Relaxed structures: Al3GaO6

In Al3GaO6, one Al atom in 12 (site 3 of 3) was replaced by Cd, Sn or W. All runs used one cell of 40 atoms, in which the atoms and the lattice relaxed.

Cd substituting for Al (site 3 of 3) in Al3GaO6 (R3), 1 in 12, spin-polarized, relaxed in PBEsol (VASP):
{"group": "R3", "cell": {"a": 9.776, "c": 13.221}, "sites": [["Al", "3a", 0, 0, 0.1504], ["Al", "3a", 0, 0, 0.6488], ["Al", "9b", 0.0056, 0.5038, 0.1509], ["Al", "9b", 0.1662, 0.3336, 0.1858], ["Al", "9b", 0.17, 0.8295, 0.9812], ["Cd", "3a", 0, 0, 0.8687], ["Ga", "3a", 0, 0, 0.3579], ["Ga", "9b", 0.1645, 0.3335, 0.6942], ["O", "9b", 0.0008, 0.1533, 0.2469], ["O", "9b", 0.0097, 0.1702, 0.5784], ["O", "9b", 0.0119, 0.6731, 0.5771], ["O", "9b", 0.0219, 0.8428, 0.0807], ["O", "9b", 0.0226, 0.3434, 0.0858], ["O", "9b", 0.1386, 0.4569, 0.5857], ["O", "9b", 0.1612, 0.6815, 0.0822], ["O", "9b", 0.1648, 0.152, 0.7424]]}

Sn substituting for Al (site 3 of 3) in Al3GaO6 (R3), 1 in 12, spin-polarized, relaxed in PBEsol (VASP):
{"group": "R3", "cell": {"a": 9.808, "c": 13.181}, "sites": [["Al", "3a", 0, 0, 0.1491], ["Al", "3a", 0, 0, 0.6465], ["Al", "9b", 0.0089, 0.5044, 0.1505], ["Al", "9b", 0.1663, 0.3336, 0.1865], ["Al", "9b", 0.17, 0.8282, 0.9811], ["Ga", "3a", 0, 0, 0.3569], ["Ga", "9b", 0.0025, 0.4985, 0.3602], ["O", "9b", 0.0008, 0.1528, 0.2465], ["O", "9b", 0.009, 0.1697, 0.5793], ["O", "9b", 0.0126, 0.6751, 0.578], ["O", "9b", 0.0204, 0.8411, 0.0803], ["O", "9b", 0.0242, 0.3435, 0.0848], ["O", "9b", 0.1354, 0.456, 0.5833], ["O", "9b", 0.1613, 0.6811, 0.082], ["O", "9b", 0.1615, 0.1493, 0.7463], ["Sn", "3a", 0, 0, 0.8711]]}

W substituting for Al (site 3 of 3) in Al3GaO6 (R3), 1 in 12, spin-polarized, relaxed in PBEsol (VASP):
{"group": "R3", "cell": {"a": 9.759, "c": 13.202}, "sites": [["Al", "3a", 0, 0, 0.1499], ["Al", "3a", 0, 0, 0.6427], ["Al", "9b", 0.0007, 0.4998, 0.8526], ["Al", "9b", 0.0066, 0.5039, 0.1518], ["Al", "9b", 0.168, 0.8299, 0.9812], ["Ga", "3a", 0, 0, 0.3573], ["Ga", "9b", 0.1656, 0.3356, 0.6929], ["O", "9b", 0.01, 0.1727, 0.5796], ["O", "9b", 0.0119, 0.6754, 0.5789], ["O", "9b", 0.0217, 0.343, 0.0855], ["O", "9b", 0.0223, 0.8421, 0.0824], ["O", "9b", 0.1486, 0.4694, 0.5849], ["O", "9b", 0.1542, 0.0009, 0.2472], ["O", "9b", 0.1612, 0.6813, 0.0829], ["O", "9b", 0.1627, 0.1522, 0.7457], ["W", "3a", 0, 0, 0.8528]]}
